Relaxed structures: Hf3S2Se3Te

One point defect at a time was put into Hf3S2Se3Te: Te-on-S antisite (site 2 of 2); Te-on-Se antisite (site 1 of 3); Te interstitial. The perfect cell has 27 atoms. Its lattice was held, and the atoms relaxed.

Hf3S2Se3Te (Cm), relaxed in r2SCAN+D3(BJ):
{"group": "Cm", "cell": {"a": 14.086, "b": 3.749, "c": 9.141, "beta": 107.45}, "sites": [["Hf", "2a", 0.0053, 0, 0.9905], ["Hf", "2a", 0.1715, 0.5, 0.3303], ["Hf", "2a", 0.3376, 0, 0.6659], ["S", "2a", 0.0233, 0.5, 0.8156], ["S", "2a", 0.1867, 0, 0.1485], ["Se", "2a", 0.1432, 0, 0.5231], ["Se", "2a", 0.3068, 0.5, 0.8522], ["Se", "2a", 0.3657, 0.5, 0.4747], ["Te", "2a", 0.4598, 0, 0.1991]]}

A neutral Te-on-S antisite (site 2 of 2) in Hf3S2Se3Te (Cm), 27-atom cell, relaxed in r2SCAN+D3(BJ):
27
Lattice="-7.043 -5.6234 0.0172 -7.043 5.6234 0.0172 2.7203 0 -8.7268" pbc="T T T"
Hf -4.4 -5.571 -8.668
Hf -4.4 1.822 -8.668
Hf -4.419 -1.874 -8.634
Se -2.01 -1.874 -7.432
Se -9.051 -0.006 -7.413
Se -2.008 1.881 -7.43
S -5.142 -3.729 -7.104
S -5.142 -0.02 -7.104
Te -5.53 3.749 -6.912
Hf -2.939 -3.747 -5.799
Hf -9.923 -1.874 -5.755
Hf -2.939 -0.002 -5.799
Se -0.586 0.003 -4.568
Se -7.629 1.872 -4.551
Se -7.598 -1.874 -4.541
Se -3.848 -1.874 -4.132
Se -10.88 0.01 -4.1
Se -3.837 1.865 -4.117
Hf -1.502 -1.874 -2.88
Hf -8.545 0.001 -2.866
Hf -1.502 1.874 -2.883
Te -5.91 -3.732 -1.745
Te -5.91 -0.017 -1.745
Te -5.925 3.749 -1.714
S -9.258 -1.874 -1.283
S -2.219 0.009 -1.315
S -9.262 1.865 -1.298

A neutral Te-on-S antisite (site 2 of 2) in Hf3S2Se3Te (Cm), 27-atom cell, relaxed in rVV10:
27
Lattice="-7.0348 -5.6848 -0.0274 -7.0348 5.6848 -0.0274 2.6617 0 -8.7744" pbc="T T T"
Hf -4.464 1.839 -8.755
Hf -4.5 -1.895 -8.712
Hf 2.571 0.056 -8.727
Se -9.047 -0.002 -7.556
Se -2.03 -1.895 -7.53
Se -2.012 1.897 -7.529
S -5.211 -3.773 -7.166
S -5.211 -0.016 -7.166
Te -5.59 3.79 -6.973
Hf -2.965 -3.788 -5.866
Hf -9.922 -1.895 -5.874
Hf -2.965 -0.002 -5.866
Se -7.575 -1.895 -4.636
Se -0.58 0.005 -4.619
Se -7.615 1.89 -4.646
Se -3.898 -1.895 -4.177
Se -10.921 0.006 -4.192
Se -3.886 1.889 -4.165
Hf -1.523 -1.895 -2.905
Hf -8.561 0.001 -2.936
Hf -1.526 1.894 -2.908
Te -5.891 -3.769 -1.803
Te -5.891 -0.021 -1.803
Te -5.902 3.79 -1.776
S -9.287 1.886 -1.352
S -9.29 -1.895 -1.339
S -2.253 0.008 -1.325

A neutral Te-on-Se antisite (site 1 of 3) in Hf3S2Se3Te (Cm), 27-atom cell, relaxed in r2SCAN+D3(BJ):
27
Lattice="-7.043 -5.6234 0.0172 -7.043 5.6234 0.0172 2.7203 0 -8.7268" pbc="T T T"
Hf -4.449 -1.874 -8.647
Hf 2.62 -0.002 -8.643
Hf -4.423 1.877 -8.625
Te -1.765 -1.874 -7.541
Se -9.055 -0.013 -7.407
Se -2.012 1.887 -7.424
S -5.145 -3.741 -7.101
S -5.145 -0.008 -7.101
S -5.153 3.749 -7.099
Hf -2.96 -3.777 -5.776
Hf -2.96 0.028 -5.776
Hf -2.947 3.749 -5.793
Se -7.648 -1.874 -4.534
Se -0.602 0.006 -4.54
Se -7.645 1.869 -4.522
Se -3.866 -1.874 -4.143
Se -10.919 -0.01 -4.102
Se -3.876 1.884 -4.12
Hf -1.526 -1.874 -2.871
Hf -8.574 0 -2.851
Hf -1.531 1.874 -2.869
Te -5.952 -3.758 -1.735
Te -5.952 0.009 -1.735
Te -5.942 3.749 -1.722
S -9.29 -1.874 -1.268
S -2.233 -0.001 -1.28
S -9.276 1.876 -1.263

A neutral Te-on-Se antisite (site 1 of 3) in Hf3S2Se3Te (Cm), 27-atom cell, relaxed in rVV10:
27
Lattice="-7.0348 -5.6848 -0.0274 -7.0348 5.6848 -0.0274 2.6617 0 -8.7744" pbc="T T T"
Hf -4.527 -1.895 -8.726
Hf 2.542 -0.002 -8.68
Hf -4.493 1.897 -8.707
Te -1.784 -1.895 -7.632
Se -9.056 -0.01 -7.548
Se -2.021 1.905 -7.52
S -5.216 -3.784 -7.164
S -5.216 -0.005 -7.164
S -5.215 3.79 -7.162
Hf -2.966 3.79 -5.863
Hf -2.992 -3.818 -5.841
Hf -2.992 0.028 -5.841
Se -7.626 -1.895 -4.635
Se -0.592 0.006 -4.597
Se -7.627 1.889 -4.625
Se -3.916 -1.895 -4.184
Se -10.96 -0.013 -4.191
Se -3.925 1.908 -4.164
Hf -1.54 -1.895 -2.902
Hf -8.583 0.001 -2.926
Hf -1.548 1.894 -2.899
Te -5.931 -3.797 -1.791
Te -5.931 0.007 -1.791
Te -5.919 3.79 -1.779
S -9.317 -1.895 -1.327
S -2.263 -0.001 -1.295
S -9.298 1.896 -1.323

A neutral Te interstitial in Hf3S2Se3Te (Cm), 27-atom cell, relaxed in r2SCAN+D3(BJ):
28
Lattice="-7.043 -5.6234 0.0172 -7.043 5.6234 0.0172 2.7203 0 -8.7268" pbc="T T T"
Hf -4.413 -1.825 -8.62
Hf -4.597 2.021 -8.517
S -6.134 4.156 -8.127
Se -2.024 1.857 -7.48
Se -2.063 -1.943 -7.367
Se -9.083 0.012 -7.419
S -5.168 -3.768 -7.116
S -5.152 -0.063 -7.054
Te -5.364 3.267 -6.06
Hf -2.91 -0.015 -5.821
Hf -3.043 -3.79 -5.731
Hf -9.603 -1.897 -5.724
Se -7.369 -1.815 -4.552
Se -0.522 -0.061 -4.63
Se -7.721 1.835 -4.501
Se -3.856 -1.845 -4.1
Se -10.803 -0.066 -4.055
Se -3.67 1.87 -4.086
Hf -8.307 -3.739 -2.934
Hf -1.508 -1.864 -2.88
Hf -8.489 -0.02 -2.79
Te -5.796 -3.707 -1.737
Te -5.923 3.703 -1.68
Te -5.922 0.073 -1.615
S -2.219 0.159 -1.541
S -9.198 -1.936 -1.31
S -9.322 1.795 -1.339
Hf -7.08 -5.517 -0.002

A neutral Te interstitial in Hf3S2Se3Te (Cm), 27-atom cell, relaxed in rVV10:
28
Lattice="-7.0348 -5.6848 -0.0274 -7.0348 5.6848 -0.0274 2.6617 0 -8.7744" pbc="T T T"
Hf -4.499 -1.837 -8.692
Hf -4.647 2.043 -8.62
S -6.209 4.198 -8.255
Se -9.072 0.024 -7.555
Se -2.014 1.863 -7.577
Se -2.105 -1.965 -7.452
S -5.24 -3.819 -7.176
S -5.225 -0.052 -7.115
Te -5.399 3.33 -6.148
Hf -2.944 -0.012 -5.885
Hf -3.085 -3.839 -5.786
Hf -9.584 -1.93 -5.849
Se -0.522 -0.06 -4.676
Se -7.339 -1.835 -4.648
Se -7.718 1.848 -4.589
Se -3.902 -1.862 -4.134
Se -10.846 -0.075 -4.141
Se -3.718 1.904 -4.134
Hf -8.314 -3.78 -2.998
Hf -1.529 -1.879 -2.895
Hf -8.506 -0.027 -2.854
Te -5.776 -3.746 -1.794
Te -5.899 0.058 -1.676
Te -5.888 3.743 -1.741
S -2.267 0.173 -1.563
S -9.233 -1.958 -1.36
S -9.344 1.803 -1.393
Hf -7.07 -5.574 -0.036
